Relaxed structures: Os

In pure Os, one Os atom in 36 was replaced by Co, Ru or Pt. All runs used one cell of 36 atoms, in which the atoms and the lattice relaxed.

Ru substituting for Os in Os (P63/mmc), 1 in 36, relaxed in PBE:
{"group": "P-6m2", "cell": {"a": 8.258, "c": 8.693}, "sites": [["Os", "1b", 0, 0, 0.5], ["Os", "1c", "1/3", "2/3", 0], ["Os", "1d", "1/3", "2/3", 0.5], ["Os", "1e", "2/3", "1/3", 0], ["Os", "1f", "2/3", "1/3", 0.5], ["Os", "6l", 0.0004, 0.3334, 0], ["Os", "6m", 0.0002, 0.3333, 0.5], ["Os", "6n", 0.111, 0.222, 0.2501], ["Os", "6n", 0.1111, 0.5555, 0.25], ["Os", "6n", 0.4442, 0.2221, 0.2498], ["Ru", "1a", 0, 0, 0]]}

Ru substituting for Os in Os (P63/mmc), 1 in 36, relaxed in r2SCAN:
{"group": "P-6m2", "cell": {"a": 8.209, "c": 8.636}, "sites": [["Os", "1b", 0, 0, 0.5], ["Os", "1c", "1/3", "2/3", 0], ["Os", "1d", "1/3", "2/3", 0.5], ["Os", "1e", "2/3", "1/3", 0], ["Os", "1f", "2/3", "1/3", 0.5], ["Os", "6l", 0.0003, 0.3334, 0], ["Os", "6m", 0.0002, 0.3333, 0.5], ["Os", "6n", 0.111, 0.222, 0.2501], ["Os", "6n", 0.1111, 0.5555, 0.25], ["Os", "6n", 0.4442, 0.2221, 0.2498], ["Ru", "1a", 0, 0, 0]]}

Pt substituting for Os in Os (P63/mmc), 1 in 36, relaxed in PBE:
{"group": "P-6m2", "cell": {"a": 8.266, "c": 8.704}, "sites": [["Os", "1b", 0, 0, 0.5], ["Os", "1c", "1/3", "2/3", 0], ["Os", "1d", "1/3", "2/3", 0.5], ["Os", "1e", "2/3", "1/3", 0], ["Os", "1f", "2/3", "1/3", 0.5], ["Os", "6l", 0.0008, 0.337, 0], ["Os", "6m", 0.0007, 0.3342, 0.5], ["Os", "6n", 0.1111, 0.5555, 0.2506], ["Os", "6n", 0.1117, 0.2233, 0.2528], ["Os", "6n", 0.4446, 0.2223, 0.2502], ["Pt", "1a", 0, 0, 0]]}

Pt substituting for Os in Os (P63/mmc), 1 in 36, relaxed in r2SCAN:
{"group": "P-6m2", "cell": {"a": 8.217, "c": 8.646}, "sites": [["Os", "1b", 0, 0, 0.5], ["Os", "1c", "1/3", "2/3", 0], ["Os", "1d", "1/3", "2/3", 0.5], ["Os", "1e", "2/3", "1/3", 0], ["Os", "1f", "2/3", "1/3", 0.5], ["Os", "6l", 0.0008, 0.3369, 0], ["Os", "6m", 0.0007, 0.3343, 0.5], ["Os", "6n", 0.1111, 0.5556, 0.2506], ["Os", "6n", 0.1116, 0.2233, 0.2528], ["Os", "6n", 0.4447, 0.2223, 0.2502], ["Pt", "1a", 0, 0, 0]]}
